Relaxed structures: In2Ga6Te3Se5

Shear strain was applied to In2Ga6Te3Se5 between [1-100] and [0001]. The strain is the decrease of the right angle between them, in hundredths of a radian. Indices refer to the conventional cell of the ordered crystal (P3m1). Only the atoms relaxed in the strained cells.

In2Ga6Te3Se5 (P3m1), relaxed in r2SCAN+D3(BJ) (VASP):
{"group": "P3m1", "cell": {"a": 3.944, "c": 33.205}, "sites": [["Ga", "1a", 0, 0, 0.0307], ["Ga", "1a", 0, 0, 0.9575], ["Ga", "1b", "1/3", "2/3", 0.2171], ["Ga", "1b", "1/3", "2/3", 0.2902], ["Ga", "1c", "2/3", "1/3", 0.7213], ["Ga", "1c", "2/3", "1/3", 0.7944], ["In", "1a", 0, 0, 0.458], ["In", "1a", 0, 0, 0.5417], ["Se", "1a", 0, 0, 0.3224], ["Se", "1a", 0, 0, 0.8267], ["Se", "1b", "1/3", "2/3", 0.4187], ["Se", "1b", "1/3", "2/3", 0.5812], ["Se", "1c", "2/3", "1/3", 0.9254], ["Te", "1a", 0, 0, 0.1776], ["Te", "1a", 0, 0, 0.6819], ["Te", "1c", "2/3", "1/3", 0.0702]]}

In2Ga6Te3Se5 (P3m1), +1.2% shear strain between [1-100] and [0001], relaxed in r2SCAN+D3(BJ) (VASP):
{"group": "Cm", "cell": {"a": 6.832, "b": 3.944, "c": 33.203, "beta": 90.69}, "sites": [["Ga", "2a", 0.0013, 0, 0.0307], ["Ga", "2a", 0.1661, 0.5, 0.217], ["Ga", "2a", 0.1691, 0.5, 0.2902], ["Ga", "2a", 0.3325, 0, 0.7213], ["Ga", "2a", 0.3357, 0, 0.7945], ["Ga", "2a", 0.4979, 0.5, 0.9575], ["In", "2a", 0.0003, 0, 0.5417], ["In", "2a", 0.4974, 0.5, 0.458], ["Se", "2a", 0.0041, 0, 0.8268], ["Se", "2a", 0.0042, 0, 0.3224], ["Se", "2a", 0.1619, 0.5, 0.4187], ["Se", "2a", 0.1692, 0.5, 0.5812], ["Se", "2a", 0.3294, 0, 0.9253], ["Te", "2a", 0.3368, 0, 0.0702], ["Te", "2a", 0.497, 0.5, 0.6819], ["Te", "2a", 0.4973, 0.5, 0.1776]]}

In2Ga6Te3Se5 (P3m1), +1.2% shear strain between [1-100] and [0001], relaxed in PBE+D3(BJ) (GPAW):
{"group": "Cm", "cell": {"a": 6.855, "b": 3.957, "c": 32.713, "beta": 90.69}, "sites": [["Ga", "2a", 0.0007, 0, 0.0324], ["Ga", "2a", 0.166, 0.5, 0.215], ["Ga", "2a", 0.1688, 0.5, 0.2899], ["Ga", "2a", 0.3324, 0, 0.7203], ["Ga", "2a", 0.335, 0, 0.7952], ["Ga", "2a", 0.4983, 0.5, 0.9575], ["In", "2a", 0.0003, 0, 0.5428], ["In", "2a", 0.4986, 0.5, 0.4578], ["Se", "2a", 0.0035, 0, 0.8288], ["Se", "2a", 0.004, 0, 0.3235], ["Se", "2a", 0.1629, 0.5, 0.4174], ["Se", "2a", 0.1693, 0.5, 0.5835], ["Se", "2a", 0.3298, 0, 0.924], ["Te", "2a", 0.3363, 0, 0.0733], ["Te", "2a", 0.4969, 0.5, 0.6796], ["Te", "2a", 0.4972, 0.5, 0.1742]]}

In2Ga6Te3Se5 (P3m1), +2.4% shear strain between [1-100] and [0001], relaxed in r2SCAN+D3(BJ) (VASP):
{"group": "Cm", "cell": {"a": 6.832, "b": 3.944, "c": 33.205, "beta": 91.38}, "sites": [["Ga", "2a", 0.0042, 0, 0.0306], ["Ga", "2a", 0.1675, 0.5, 0.217], ["Ga", "2a", 0.174, 0.5, 0.2902], ["Ga", "2a", 0.3307, 0, 0.7213], ["Ga", "2a", 0.3371, 0, 0.7945], ["Ga", "2a", 0.4978, 0.5, 0.9575], ["In", "2a", 0.4919, 0.5, 0.458], ["In", "2a", 0.4971, 0.5, 0.5418], ["Se", "2a", 0.0073, 0, 0.8267], ["Se", "2a", 0.0109, 0, 0.3223], ["Se", "2a", 0.1541, 0.5, 0.4187], ["Se", "2a", 0.1683, 0.5, 0.5812], ["Se", "2a", 0.3275, 0, 0.9253], ["Te", "2a", 0.342, 0, 0.0702], ["Te", "2a", 0.493, 0.5, 0.6819], ["Te", "2a", 0.4965, 0.5, 0.1776]]}

In2Ga6Te3Se5 (P3m1), +2.4% shear strain between [1-100] and [0001], relaxed in PBE+D3(BJ) (GPAW):
{"group": "Cm", "cell": {"a": 6.855, "b": 3.957, "c": 32.715, "beta": 91.38}, "sites": [["Ga", "2a", 0.002, 0, 0.0324], ["Ga", "2a", 0.167, 0.5, 0.215], ["Ga", "2a", 0.1728, 0.5, 0.2899], ["Ga", "2a", 0.3318, 0, 0.7202], ["Ga", "2a", 0.337, 0, 0.7951], ["Ga", "2a", 0.4972, 0.5, 0.9575], ["In", "2a", 0.4937, 0.5, 0.4579], ["In", "2a", 0.4987, 0.5, 0.5428], ["Se", "2a", 0.0072, 0, 0.8288], ["Se", "2a", 0.0098, 0, 0.3234], ["Se", "2a", 0.1558, 0.5, 0.4175], ["Se", "2a", 0.1698, 0.5, 0.5835], ["Se", "2a", 0.327, 0, 0.924], ["Te", "2a", 0.3399, 0, 0.0733], ["Te", "2a", 0.4941, 0.5, 0.6795], ["Te", "2a", 0.496, 0.5, 0.1742]]}

In2Ga6Te3Se5 (P3m1), +3.6% shear strain between [1-100] and [0001], relaxed in r2SCAN+D3(BJ) (VASP):
{"group": "Cm", "cell": {"a": 6.833, "b": 3.944, "c": 33.208, "beta": 92.06}, "sites": [["Ga", "2a", 0.0087, 0, 0.0308], ["Ga", "2a", 0.1747, 0.5, 0.2168], ["Ga", "2a", 0.1842, 0.5, 0.2899], ["Ga", "2a", 0.3271, 0, 0.7213], ["Ga", "2a", 0.3376, 0, 0.7944], ["Ga", "2a", 0.4989, 0.5, 0.9576], ["In", "2a", 0.4806, 0.5, 0.4582], ["In", "2a", 0.4887, 0.5, 0.5419], ["Se", "2a", 0.0095, 0, 0.8267], ["Se", "2a", 0.023, 0, 0.3221], ["Se", "2a", 0.1405, 0.5, 0.4189], ["Se", "2a", 0.1621, 0.5, 0.5814], ["Se", "2a", 0.3269, 0, 0.9254], ["Te", "2a", 0.0014, 0, 0.1773], ["Te", "2a", 0.3488, 0, 0.0703], ["Te", "2a", 0.4873, 0.5, 0.6819]]}

In2Ga6Te3Se5 (P3m1), +3.6% shear strain between [1-100] and [0001], relaxed in PBE+D3(BJ) (GPAW):
{"group": "Cm", "cell": {"a": 6.856, "b": 3.957, "c": 32.718, "beta": 92.06}, "sites": [["Ga", "2a", 0.0006, 0, 0.9574], ["Ga", "2a", 0.0085, 0, 0.0323], ["Ga", "2a", 0.1725, 0.5, 0.2148], ["Ga", "2a", 0.1815, 0.5, 0.2897], ["Ga", "2a", 0.3282, 0, 0.7203], ["Ga", "2a", 0.3369, 0, 0.7952], ["In", "2a", 0.4821, 0.5, 0.4581], ["In", "2a", 0.49, 0.5, 0.5431], ["Se", "2a", 0.0091, 0, 0.8288], ["Se", "2a", 0.0205, 0, 0.3233], ["Se", "2a", 0.1418, 0.5, 0.4177], ["Se", "2a", 0.1634, 0.5, 0.5837], ["Se", "2a", 0.3284, 0, 0.9239], ["Te", "2a", 0.3487, 0, 0.0732], ["Te", "2a", 0.4884, 0.5, 0.6796], ["Te", "2a", 0.4994, 0.5, 0.1741]]}
